Crystal record: Hf3Cu2AgS8 (R-3m)

Hf3Cu2AgS8 was modelled from Ti3Cu3S8 (R-3m) by replacing 33.3% of the Cu by Ag in an ordered pattern, then replacing Ti by Hf.

Structure relaxed by r2SCAN in our DFT code. Relaxed separately: the hybrid HSE06 (our DFT code), PBEsol (our DFT code) and the machine-learned potential PET-OMat-S.

Computing times, on virtual CPUs of a shared AMD EPYC server
Method | k-points | One run
r2SCAN (our DFT code) | 5×5×5 | 69 s on 1 CPU
r2SCAN (VASP) | 5×5×5 | not given
PBEsol (our DFT code) | 5×5×5 | 40 s on 1 CPU
MS-B86bl (VASP) | 5×5×5 | not given
r2SCAN+SOC (our DFT code) | 5×5×5 | 87 s on 2 CPUs
HSE06 (our DFT code) | 5×5×5 | 58 s on 8 CPUs
PET-OMat-S | n/a | under 1 s on 1 CPU
One run is the wall time to compute the 14-atom cell from scratch, at fixed geometry with those k-points, plus any analysis of its bands, orbitals and charges, which differs between methods.

The formation energy's elemental references include the S8 molecule. HSE06 tends to make a metal's bands too wide and its moments too large, so a GGA is often nearer to measurement. The density of states is a broadened average over interpolated bands, and can be 20% or more from the value at the Fermi level itself.

data_Hf3Cu2AgS8
_symmetry_space_group_name_H-M 'R-3m'
_symmetry_Int_Tables_number 166
_cell_length_a 7.366
_cell_length_b 7.366
_cell_length_c 17.966
_cell_angle_alpha 90
_cell_angle_beta 90
_cell_angle_gamma 120
loop_
_atom_site_label
_atom_site_fract_x
_atom_site_fract_y
_atom_site_fract_z
S1 0 0 0.2484
S2 0.1646 0.3292 0.0888
Hf1 0 0.5 0.5
Ag1 0 0 0
Cu1 0 0 0.3814

Property | r2SCAN | HSE06 | PBEsol | PET-OMat-S
Formation energy (eV/atom) | −1.235 | −1.164 | −1.071 | −1.040
Volume per atom (Å³) | 20.10 | 20.45 | 19.42 | 20.31
Bulk modulus (GPa) | n/a | n/a | 90 | 75
Density of states within 0.4 eV of E_F (states/eV per atom) | 0.30 | 0.25 | 0.30 | n/a
Shear modulus (GPa) | n/a | n/a | 22 | 19
Debye temperature from elasticity (K) | n/a | n/a | 233 | 222
Highest phonon at Γ (cm⁻¹) | n/a | n/a | 380 | 359

It has no band gap in r2SCAN. It has none in HSE06 either.

At 0 K, PBEsol finds no imaginary vibration at the zone centre.